Computed properties of NaH2OI3 (Pc)

NaH2OI3 was built from KH2OI3 (Pc) by replacing K by Na.

PBEsol: plane-wave DFT (Quantum ESPRESSO), gave the structure
HSE06@PBE: hybrid DFT (GPAW), at the PBEsol geometry

Computing times, on virtual CPUs of a shared server
Method | k-points | One run
PBEsol (Quantum ESPRESSO) | 7×3×3 | 2.6 min on 4 CPUs
HSE06@PBE (GPAW) | 4×2×2 | not given
One run is the wall time to compute the 14-atom cell from scratch, at fixed geometry with those k-points, plus any analysis of its bands, orbitals and charges, which differs between methods.

Spin-orbit coupling is left out of the properties listed below, though the crystal holds I. The formation energy's elemental references include the I2 molecule.

Band gap (eV): PBEsol gives 1.55, HSE06@PBE gives 2.24
Formation energy (eV/atom): PBEsol gives −0.964
Volume per atom (Å³): PBEsol gives 24.18

In PBEsol the gap is nearly direct; the valence edge is mainly I p; the conduction edge is mainly I p. The machine-learned potential MACE-MPA-0 has no result, as it relaxes the crystal to another structure.

{"space_group": "Pc (No. 7)", "abc_angstrom": [4.211, 9.486, 9.364], "angles": [90, 115.15, 90], "sites": [["H", "2a", 0.7308, 0.1831, 0.3586], ["H", "2a", 0.6977, 0.3475, 0.3386], ["O", "2a", 0.6697, 0.2586, 0.2774], ["Na", "2a", 0.034, 0.2461, 0.137], ["I", "2a", 0.3727, 0.5406, 0.4251], ["I", "2a", 0.3842, 0.2393, 0.7034], ["I", "2a", 0.3842, 0.0161, 0.489]]}